Relaxed structures: GaAl3O6

One point defect at a time was put into GaAl3O6: O vacancy (site 1 of 2); Al vacancy (site 3 of 3); Ga vacancy. The perfect cell has 40 atoms. Its lattice was held, and the atoms relaxed.

A neutral Al vacancy (site 3 of 3) in GaAl3O6 (R3), 40-atom cell, spin-polarized, relaxed in PBEsol (Quantum ESPRESSO):
{"group": "R3", "cell": {"a": 9.67, "c": 13.128}, "sites": [["Al", "3a", 0, 0, 0.1482], ["Al", "3a", 0, 0, 0.3543], ["Al", "9b", 0.166, 0.335, 0.1823], ["Al", "9b", 0.1672, 0.8285, 0.481], ["Al", "9b", 0.1676, 0.3379, 0.6876], ["Ga", "3a", 0, 0, 0.6649], ["Ga", "9b", 0.1668, 0.8305, 0.9748], ["O", "9b", 0.0006, 0.3443, 0.7547], ["O", "9b", 0.0008, 0.8325, 0.7448], ["O", "9b", 0.0051, 0.6545, 0.2465], ["O", "9b", 0.0094, 0.1536, 0.25], ["O", "9b", 0.0127, 0.8348, 0.0841], ["O", "9b", 0.0132, 0.1854, 0.5846], ["O", "9b", 0.1568, 0.4669, 0.5848], ["O", "9b", 0.1694, 0.6799, 0.0861]]}
